Relaxed structures: Sr3WO6

The amount of Mg in Sr3WO6 was varied, by putting it in place of one Sr atom (8-fold site) in cells of 40 and 20 atoms. In each cell the atoms and the lattice relaxed.

Sr3WO6 (P21/c), relaxed in HSE06:
{"group": "P2_1/c", "cell": {"a": 5.814, "b": 6.06, "c": 10.17, "beta": 124.82}, "sites": [["O", "4e", 0.1818, 0.5475, 0.7836], ["O", "4e", 0.2757, 0.173, 0.5442], ["O", "4e", 0.3994, 0.7385, 0.565], ["Sr", "2a", 0, 0, 0], ["Sr", "4e", 0.2587, 0.5508, 0.2448], ["W", "2d", 0.5, 0, 0.5]]}

Sr3WO6 (P21/c), relaxed in PBEsol:
{"group": "P2_1/c", "cell": {"a": 5.782, "b": 6.045, "c": 10.119, "beta": 124.85}, "sites": [["O", "4e", 0.1833, 0.6736, 0.9545], ["O", "4e", 0.267, 0.2363, 0.9334], ["O", "4e", 0.3867, 0.5487, 0.782], ["Sr", "2a", 0, 0, 0], ["Sr", "4e", 0.2299, 0.5527, 0.2447], ["W", "2d", 0.5, 0, 0.5]]}

Sr3WO6 (P21/c), relaxed in r2SCAN:
{"group": "P2_1/c", "cell": {"a": 5.822, "b": 6.071, "c": 10.178, "beta": 124.87}, "sites": [["O", "4e", 0.1805, 0.5468, 0.7828], ["O", "4e", 0.2755, 0.1732, 0.5448], ["O", "4e", 0.3987, 0.7373, 0.5646], ["Sr", "2a", 0, 0, 0], ["Sr", "4e", 0.2594, 0.5518, 0.2454], ["W", "2d", 0.5, 0, 0.5]]}

Sr3WO6 (P21/c), relaxed in r2SCAN+D3(BJ):
{"group": "P2_1/c", "cell": {"a": 5.803, "b": 6.052, "c": 10.142, "beta": 124.88}, "sites": [["O", "4e", 0.1847, 0.6731, 0.9548], ["O", "4e", 0.27, 0.2363, 0.9356], ["O", "4e", 0.3851, 0.5464, 0.7823], ["Sr", "2a", 0, 0, 0], ["Sr", "4e", 0.2316, 0.5523, 0.2457], ["W", "2d", 0.5, 0, 0.5]]}

Mg substituting for Sr (8-fold site) in Sr3WO6 (P21/c), 16.7% Mg, relaxed in HSE06:
20
Lattice="5.7267 -0.04 0.0093 0.0418 -5.9266 -0.0199 -0.0258 -0.0273 -8.3093" pbc="T T T"
W 2.86 -2.949 -8.306
Sr 5.709 -5.988 -8.217
O 3.639 -1.285 -7.858
O 4.528 -3.771 -7.73
O 2.07 -3.276 -6.528
Mg 0.115 -2.91 -6.319
Sr 2.864 -5.656 -6.203
O 0.416 -0.782 -5.93
O 5.026 -4.332 -4.951
Sr 2.963 -2.987 -4.264
O 3.988 -0.852 -4.348
W -0.013 -0.069 -4.165
O 1.604 -4.952 -3.94
O 0.949 -1.572 -3.538
O 5.23 -5.65 -2.365
Sr 2.766 -0.325 -2.115
Sr 0.139 -3.27 -2.031
O 3.463 -2.802 -1.809
O 2.025 -4.578 -0.467
O 1.333 -1.921 -0.433

Mg substituting for Sr (8-fold site) in Sr3WO6 (P21/c), 16.7% Mg, relaxed in PBEsol:
20
Lattice="5.7 -0.0291 0.0122 0.0304 -5.9137 -0.0206 -0.0301 -0.0284 -8.2678" pbc="T T T"
W 2.843 -2.943 -8.265
Sr 5.661 -5.958 -8.175
O 3.621 -1.266 -7.81
O 4.518 -3.764 -7.703
O 2.062 -3.274 -6.482
Mg 0.106 -2.882 -6.296
Sr 2.827 -5.638 -6.168
O 0.424 -0.778 -5.912
O 4.979 -4.308 -4.933
O 3.945 -0.844 -4.328
Sr 2.95 -2.979 -4.238
W 5.679 -0.096 -4.128
O 1.587 -4.926 -3.9
O 0.952 -1.58 -3.515
O 5.177 -5.633 -2.331
Sr 2.744 -0.333 -2.1
Sr 0.142 -3.274 -2.019
O 3.45 -2.786 -1.819
O 1.997 -4.573 -0.475
O 1.31 -1.905 -0.433

Mg substituting for Sr (8-fold site) in Sr3WO6 (P21/c), 16.7% Mg, relaxed in r2SCAN:
20
Lattice="5.7309 -0.0342 0.0105 0.0357 -5.9348 -0.0183 -0.0276 -0.0251 -8.3128" pbc="T T T"
W 2.857 -2.949 -8.306
Sr 5.701 -5.978 -8.217
O 3.638 -1.272 -7.869
O 4.535 -3.767 -7.729
O 2.066 -3.272 -6.523
Mg 0.109 -2.899 -6.321
Sr 2.854 -5.657 -6.207
O 0.415 -0.785 -5.939
O 5.024 -4.325 -4.953
O 3.982 -0.846 -4.35
Sr 2.969 -2.99 -4.263
W -0.014 -0.07 -4.167
O 1.601 -4.953 -3.932
O 0.957 -1.58 -3.544
O 5.228 -5.663 -2.353
Sr 2.765 -0.328 -2.109
Sr 0.141 -3.281 -2.037
O 3.46 -2.811 -1.817
O 2.02 -4.589 -0.46
O 1.324 -1.918 -0.434

Mg substituting for Sr (8-fold site) in Sr3WO6 (P21/c), 16.7% Mg, relaxed in r2SCAN+D3(BJ):
20
Lattice="5.711 -0.0309 0.0111 0.0323 -5.9158 -0.0167 -0.0284 -0.0229 -8.2829" pbc="T T T"
W 2.845 -2.936 -8.274
Sr 5.675 -5.947 -8.185
O 3.626 -1.261 -7.841
O 4.522 -3.75 -7.698
O 2.056 -3.257 -6.495
Mg 0.105 -2.881 -6.297
Sr 2.834 -5.636 -6.185
O 0.415 -0.779 -5.922
O 5.005 -4.302 -4.934
O 3.962 -0.839 -4.337
Sr 2.962 -2.981 -4.246
W 5.696 -0.1 -4.141
O 1.592 -4.932 -3.909
O 0.956 -1.579 -3.534
O 5.203 -5.645 -2.338
Sr 2.754 -0.328 -2.099
Sr 0.142 -3.273 -2.032
O 3.447 -2.804 -1.814
O 2.011 -4.578 -0.455
O 1.314 -1.909 -0.431
